Relaxed structures: CrPd9Ag2

In CrPd9Ag2, one Pd atom in 18 (site 1 of 4) was replaced by Li, Cu or Cd. All runs used one cell of 24 atoms, in which the atoms and the lattice relaxed.

CrPd9Ag2 (P4/mmm), spin-polarized, not the ground state, relaxed in PBEsol:
{"group": "P4/mmm", "cell": {"a": 3.885, "c": 11.695}, "sites": [["Ag", "2g", 0, 0, 0.3307], ["Cr", "1a", 0, 0, 0], ["Pd", "1c", 0.5, 0.5, 0], ["Pd", "2e", 0, 0.5, 0.5], ["Pd", "2h", 0.5, 0.5, 0.3294], ["Pd", "4i", 0, 0.5, 0.1587]]}

CrPd9Ag2 (P4/mmm), spin-polarized, not the ground state, relaxed in r2SCAN:
{"group": "P4/mmm", "cell": {"a": 3.924, "c": 11.841}, "sites": [["Ag", "2g", 0, 0, 0.3312], ["Cr", "1a", 0, 0, 0], ["Pd", "1c", 0.5, 0.5, 0], ["Pd", "2e", 0, 0.5, 0.5], ["Pd", "2h", 0.5, 0.5, 0.3299], ["Pd", "4i", 0, 0.5, 0.16]]}

CrPd9Ag2 (P4/mmm), spin-polarized, not the ground state, relaxed in HISS (doubtful):
{"group": "P4/mmm", "cell": {"a": 3.959, "c": 11.781}, "sites": [["Ag", "2g", 0, 0, 0.3304], ["Cr", "1a", 0, 0, 0], ["Pd", "1c", 0.5, 0.5, 0], ["Pd", "2e", 0, 0.5, 0.5], ["Pd", "2h", 0.5, 0.5, 0.3281], ["Pd", "4i", 0, 0.5, 0.1596]]}

Li substituting for Pd (site 1 of 4) in CrPd9Ag2 (P4/mmm), 1 in 18, spin-polarized, not the ground state, relaxed in PBEsol:
{"group": "I4/mmm", "cell": {"a": 5.496, "c": 23.208}, "sites": [["Ag", "8g", 0, 0.5, 0.1643], ["Cr", "4c", 0, 0.5, 0], ["Li", "2a", 0, 0, 0], ["Pd", "2b", 0, 0, 0.5], ["Pd", "4e", 0, 0, 0.1636], ["Pd", "4e", 0, 0, 0.3356], ["Pd", "8f", 0.25, 0.25, 0.25], ["Pd", "16m", 0.2468, 0.2468, 0.077]]}

Li substituting for Pd (site 1 of 4) in CrPd9Ag2 (P4/mmm), 1 in 18, spin-polarized, not the ground state, relaxed in r2SCAN:
{"group": "I4/mmm", "cell": {"a": 5.548, "c": 23.537}, "sites": [["Ag", "8g", 0, 0.5, 0.1646], ["Cr", "4c", 0, 0.5, 0], ["Li", "2a", 0, 0, 0], ["Pd", "2b", 0, 0, 0.5], ["Pd", "4e", 0, 0, 0.1639], ["Pd", "4e", 0, 0, 0.3351], ["Pd", "8f", 0.25, 0.25, 0.25], ["Pd", "16m", 0.2472, 0.2472, 0.0779]]}

Li substituting for Pd (site 1 of 4) in CrPd9Ag2 (P4/mmm), 1 in 18, spin-polarized, not the ground state, relaxed in HSE06:
{"group": "I4/mmm", "cell": {"a": 5.602, "c": 23.342}, "sites": [["Ag", "8g", 0, 0.5, 0.1644], ["Cr", "4c", 0, 0.5, 0], ["Li", "2a", 0, 0, 0], ["Pd", "2b", 0, 0, 0.5], ["Pd", "4e", 0, 0, 0.1653], ["Pd", "4e", 0, 0, 0.3332], ["Pd", "8f", 0.25, 0.25, 0.25], ["Pd", "16m", 0.2475, 0.2475, 0.0784]]}

Li substituting for Pd (site 1 of 4) in CrPd9Ag2 (P4/mmm), 1 in 18, spin-polarized, not the ground state, relaxed in HISS:
{"group": "I4/mmm", "cell": {"a": 5.622, "c": 23.441}, "sites": [["Ag", "8g", 0, 0.5, 0.1647], ["Cr", "4c", 0, 0.5, 0], ["Li", "2a", 0, 0, 0], ["Pd", "2b", 0, 0, 0.5], ["Pd", "4e", 0, 0, 0.1661], ["Pd", "4e", 0, 0, 0.3326], ["Pd", "8f", 0.25, 0.25, 0.25], ["Pd", "16m", 0.2474, 0.2474, 0.0796]]}

Cu substituting for Pd (site 1 of 4) in CrPd9Ag2 (P4/mmm), 1 in 18, spin-polarized, not the ground state, relaxed in PBEsol:
{"group": "I4/mmm", "cell": {"a": 5.495, "c": 23.2}, "sites": [["Ag", "8g", 0, 0.5, 0.1645], ["Cr", "4c", 0, 0.5, 0], ["Cu", "2a", 0, 0, 0], ["Pd", "2b", 0, 0, 0.5], ["Pd", "4e", 0, 0, 0.1642], ["Pd", "4e", 0, 0, 0.3362], ["Pd", "8f", 0.25, 0.25, 0.25], ["Pd", "16m", 0.247, 0.247, 0.0773]]}

Cu substituting for Pd (site 1 of 4) in CrPd9Ag2 (P4/mmm), 1 in 18, spin-polarized, not the ground state, relaxed in r2SCAN:
{"group": "I4/mmm", "cell": {"a": 5.548, "c": 23.496}, "sites": [["Ag", "8g", 0, 0.5, 0.1647], ["Cr", "4c", 0, 0.5, 0], ["Cu", "2a", 0, 0, 0], ["Pd", "2b", 0, 0, 0.5], ["Pd", "4e", 0, 0, 0.1644], ["Pd", "4e", 0, 0, 0.3361], ["Pd", "8f", 0.25, 0.25, 0.25], ["Pd", "16m", 0.2469, 0.2469, 0.0779]]}

Cu substituting for Pd (site 1 of 4) in CrPd9Ag2 (P4/mmm), 1 in 18, spin-polarized, not the ground state, relaxed in HSE06 (doubtful):
{"group": "I4/mmm", "cell": {"a": 5.584, "c": 23.456}, "sites": [["Ag", "8g", 0, 0.5, 0.1646], ["Cr", "4c", 0, 0.5, 0], ["Cu", "2a", 0, 0, 0], ["Pd", "2b", 0, 0, 0.5], ["Pd", "4e", 0, 0, 0.1656], ["Pd", "4e", 0, 0, 0.3345], ["Pd", "8f", 0.25, 0.25, 0.25], ["Pd", "16m", 0.2476, 0.2476, 0.0786]]}

Cu substituting for Pd (site 1 of 4) in CrPd9Ag2 (P4/mmm), 1 in 18, spin-polarized, not the ground state, relaxed in HISS:
{"group": "I4/mmm", "cell": {"a": 5.611, "c": 23.484}, "sites": [["Ag", "8g", 0, 0.5, 0.1648], ["Cr", "4c", 0, 0.5, 0], ["Cu", "2a", 0, 0, 0], ["Pd", "2b", 0, 0, 0.5], ["Pd", "4e", 0, 0, 0.1669], ["Pd", "4e", 0, 0, 0.3336], ["Pd", "8f", 0.25, 0.25, 0.25], ["Pd", "16m", 0.247, 0.247, 0.0797]]}

Cd substituting for Pd (site 1 of 4) in CrPd9Ag2 (P4/mmm), 1 in 18, spin-polarized, not the ground state, relaxed in PBEsol:
{"group": "I4/mmm", "cell": {"a": 5.544, "c": 23.276}, "sites": [["Ag", "8g", 0, 0.5, 0.1658], ["Cd", "2a", 0, 0, 0], ["Cr", "4c", 0, 0.5, 0], ["Pd", "2b", 0, 0, 0.5], ["Pd", "4e", 0, 0, 0.1646], ["Pd", "4e", 0, 0, 0.3341], ["Pd", "8f", 0.25, 0.25, 0.25], ["Pd", "16m", 0.2483, 0.2483, 0.4201]]}

Cd substituting for Pd (site 1 of 4) in CrPd9Ag2 (P4/mmm), 1 in 18, spin-polarized, not the ground state, relaxed in r2SCAN:
{"group": "I4/mmm", "cell": {"a": 5.603, "c": 23.53}, "sites": [["Ag", "8g", 0, 0.5, 0.1659], ["Cd", "2a", 0, 0, 0], ["Cr", "4c", 0, 0.5, 0], ["Pd", "2b", 0, 0, 0.5], ["Pd", "4e", 0, 0, 0.1648], ["Pd", "4e", 0, 0, 0.3338], ["Pd", "8f", 0.25, 0.25, 0.25], ["Pd", "16m", 0.2486, 0.2486, 0.4195]]}

Cd substituting for Pd (site 1 of 4) in CrPd9Ag2 (P4/mmm), 1 in 18, spin-polarized, not the ground state, relaxed in HSE06:
{"group": "I4/mmm", "cell": {"a": 5.655, "c": 23.401}, "sites": [["Ag", "8g", 0, 0.5, 0.1659], ["Cd", "2a", 0, 0, 0], ["Cr", "4c", 0, 0.5, 0], ["Pd", "2b", 0, 0, 0.5], ["Pd", "4e", 0, 0, 0.1665], ["Pd", "4e", 0, 0, 0.3325], ["Pd", "8f", 0.25, 0.25, 0.25], ["Pd", "16m", 0.249, 0.249, 0.4187]]}

Cd substituting for Pd (site 1 of 4) in CrPd9Ag2 (P4/mmm), 1 in 18, spin-polarized, not the ground state, relaxed in HISS:
{"group": "I4/mmm", "cell": {"a": 5.732, "c": 22.957}, "sites": [["Ag", "8g", 0, 0.5, 0.1657], ["Cd", "2a", 0, 0, 0], ["Cr", "4c", 0, 0.5, 0], ["Pd", "2b", 0, 0, 0.5], ["Pd", "4e", 0, 0, 0.1664], ["Pd", "4e", 0, 0, 0.3319], ["Pd", "8f", 0.25, 0.25, 0.25], ["Pd", "16m", 0.2491, 0.2491, 0.4188]]}
